Relaxed structures: Sc2IrAg

In Sc2IrAg, one Ir atom in 8 was replaced by Co, Ru or In. All runs used one cell of 32 atoms, in which the atoms and the lattice relaxed.

Sc2IrAg (P4/mmm), relaxed in r2SCAN:
{"group": "P4/mmm", "cell": {"a": 4.715, "c": 3.229}, "sites": [["Ag", "1c", 0.5, 0.5, 0], ["Ir", "1a", 0, 0, 0], ["Sc", "2e", 0, 0.5, 0.5]]}

Sc2IrAg (P4/mmm), relaxed in PBEsol:
{"group": "P4/mmm", "cell": {"a": 4.681, "c": 3.196}, "sites": [["Ag", "1c", 0.5, 0.5, 0], ["Ir", "1a", 0, 0, 0], ["Sc", "2e", 0, 0.5, 0.5]]}

Sc2IrAg (P4/mmm), relaxed in HISS:
{"group": "P4/mmm", "cell": {"a": 4.713, "c": 3.23}, "sites": [["Ag", "1c", 0.5, 0.5, 0], ["Ir", "1a", 0, 0, 0], ["Sc", "2e", 0, 0.5, 0.5]]}

Sc2IrAg (P4/mmm), relaxed in HSE06:
{"group": "P4/mmm", "cell": {"a": 4.72, "c": 3.231}, "sites": [["Ag", "1c", 0.5, 0.5, 0], ["Ir", "1a", 0, 0, 0], ["Sc", "2e", 0, 0.5, 0.5]]}

Co substituting for Ir in Sc2IrAg (P4/mmm), 1 in 8, relaxed in r2SCAN:
{"group": "I4/mmm", "cell": {"a": 9.414, "c": 12.913}, "sites": [["Ag", "8f", 0.25, 0.25, 0.25], ["Ag", "8h", 0.2489, 0.2489, 0], ["Co", "2a", 0, 0, 0], ["Ir", "2b", 0, 0, 0.5], ["Ir", "4c", 0, 0.5, 0], ["Ir", "4d", 0, 0.5, 0.25], ["Ir", "4e", 0, 0, 0.2485], ["Sc", "16n", 0, 0.2487, 0.1246], ["Sc", "16n", 0, 0.2503, 0.375]]}

Co substituting for Ir in Sc2IrAg (P4/mmm), 1 in 8, relaxed in PBEsol:
{"group": "I4/mmm", "cell": {"a": 9.345, "c": 12.78}, "sites": [["Ag", "8f", 0.25, 0.25, 0.25], ["Ag", "8h", 0.2499, 0.2499, 0], ["Co", "2a", 0, 0, 0], ["Ir", "2b", 0, 0, 0.5], ["Ir", "4c", 0, 0.5, 0], ["Ir", "4d", 0, 0.5, 0.25], ["Ir", "4e", 0, 0, 0.2487], ["Sc", "16n", 0, 0.2482, 0.1243], ["Sc", "16n", 0, 0.2505, 0.3748]]}

Co substituting for Ir in Sc2IrAg (P4/mmm), 1 in 8, relaxed in HSE06:
{"group": "I4/mmm", "cell": {"a": 9.424, "c": 12.935}, "sites": [["Ag", "8f", 0.25, 0.25, 0.25], ["Ag", "8h", 0.2488, 0.2488, 0], ["Co", "2a", 0, 0, 0], ["Ir", "2b", 0, 0, 0.5], ["Ir", "4c", 0, 0.5, 0], ["Ir", "4d", 0, 0.5, 0.25], ["Ir", "4e", 0, 0, 0.2488], ["Sc", "16n", 0, 0.249, 0.1249], ["Sc", "16n", 0, 0.2501, 0.3752]]}

Ru substituting for Ir in Sc2IrAg (P4/mmm), 1 in 8, relaxed in r2SCAN:
{"group": "I4/mmm", "cell": {"a": 9.397, "c": 12.994}, "sites": [["Ag", "8f", 0.25, 0.25, 0.25], ["Ag", "8h", 0.2487, 0.2487, 0], ["Ir", "2b", 0, 0, 0.5], ["Ir", "4c", 0, 0.5, 0], ["Ir", "4d", 0, 0.5, 0.25], ["Ir", "4e", 0, 0, 0.2506], ["Ru", "2a", 0, 0, 0], ["Sc", "16n", 0, 0.249, 0.1251], ["Sc", "16n", 0, 0.2499, 0.3751]]}

Ru substituting for Ir in Sc2IrAg (P4/mmm), 1 in 8, relaxed in PBEsol:
{"group": "I4/mmm", "cell": {"a": 9.327, "c": 12.867}, "sites": [["Ag", "8f", 0.25, 0.25, 0.25], ["Ag", "8h", 0.249, 0.249, 0], ["Ir", "2b", 0, 0, 0.5], ["Ir", "4c", 0, 0.5, 0], ["Ir", "4d", 0, 0.5, 0.25], ["Ir", "4e", 0, 0, 0.2506], ["Ru", "2a", 0, 0, 0], ["Sc", "16n", 0, 0.2488, 0.1249], ["Sc", "16n", 0, 0.25, 0.3751]]}

Ru substituting for Ir in Sc2IrAg (P4/mmm), 1 in 8, relaxed in HSE06:
{"group": "I4/mmm", "cell": {"a": 9.408, "c": 12.999}, "sites": [["Ag", "8f", 0.25, 0.25, 0.25], ["Ag", "8h", 0.2487, 0.2487, 0], ["Ir", "2b", 0, 0, 0.5], ["Ir", "4c", 0, 0.5, 0], ["Ir", "4d", 0, 0.5, 0.25], ["Ir", "4e", 0, 0, 0.251], ["Ru", "2a", 0, 0, 0], ["Sc", "16n", 0, 0.2488, 0.1251], ["Sc", "16n", 0, 0.2499, 0.3751]]}

In substituting for Ir in Sc2IrAg (P4/mmm), 1 in 8, relaxed in r2SCAN:
{"group": "I4/mmm", "cell": {"a": 9.489, "c": 13.046}, "sites": [["Ag", "8f", 0.25, 0.25, 0.25], ["Ag", "8h", 0.2436, 0.2436, 0], ["In", "2a", 0, 0, 0], ["Ir", "2b", 0, 0, 0.5], ["Ir", "4c", 0, 0.5, 0], ["Ir", "4d", 0, 0.5, 0.25], ["Ir", "4e", 0, 0, 0.2524], ["Sc", "16n", 0, 0.2453, 0.3768], ["Sc", "16n", 0, 0.2619, 0.1301]]}

In substituting for Ir in Sc2IrAg (P4/mmm), 1 in 8, relaxed in PBEsol:
{"group": "I4/mmm", "cell": {"a": 9.412, "c": 12.929}, "sites": [["Ag", "8f", 0.25, 0.25, 0.25], ["Ag", "8h", 0.2436, 0.2436, 0], ["In", "2a", 0, 0, 0], ["Ir", "2b", 0, 0, 0.5], ["Ir", "4c", 0, 0.5, 0], ["Ir", "4d", 0, 0.5, 0.25], ["Ir", "4e", 0, 0, 0.2525], ["Sc", "16n", 0, 0.2455, 0.3768], ["Sc", "16n", 0, 0.2616, 0.1299]]}

In substituting for Ir in Sc2IrAg (P4/mmm), 1 in 8, relaxed in HISS:
{"group": "I4/mmm", "cell": {"a": 9.486, "c": 13.06}, "sites": [["Ag", "8f", 0.25, 0.25, 0.25], ["Ag", "8h", 0.2444, 0.2444, 0], ["In", "2a", 0, 0, 0], ["Ir", "2b", 0, 0, 0.5], ["Ir", "4c", 0, 0.5, 0], ["Ir", "4d", 0, 0.5, 0.25], ["Ir", "4e", 0, 0, 0.2543], ["Sc", "16n", 0, 0.2459, 0.3767], ["Sc", "16n", 0, 0.2611, 0.1302]]}

In substituting for Ir in Sc2IrAg (P4/mmm), 1 in 8, relaxed in HSE06:
{"group": "I4/mmm", "cell": {"a": 9.5, "c": 13.064}, "sites": [["Ag", "8f", 0.25, 0.25, 0.25], ["Ag", "8h", 0.2438, 0.2438, 0], ["In", "2a", 0, 0, 0], ["Ir", "2b", 0, 0, 0.5], ["Ir", "4c", 0, 0.5, 0], ["Ir", "4d", 0, 0.5, 0.25], ["Ir", "4e", 0, 0, 0.254], ["Sc", "16n", 0, 0.2454, 0.3768], ["Sc", "16n", 0, 0.2616, 0.1301]]}
